Relaxed structures: BiVSe4

In BiVSe4, every Se atom was replaced by S or Te. Each began in the structure of BiVSe4, and the atoms and the lattice relaxed within its symmetry.

BiVS4 (P2/m), held on the lattice of BiVSe4, spin-polarized, relaxed in PBE+D3(BJ) (GPAW):
{"group": "P2/m", "cell": {"a": 5.519, "b": 3.636, "c": 6.928, "beta": 93.51}, "sites": [["Bi", "1f", 0, 0.5, 0.5], ["S", "2m", 0.2543, 0, 0.2865], ["S", "2n", 0.238, 0.5, 0.8723], ["V", "1a", 0, 0, 0]]}
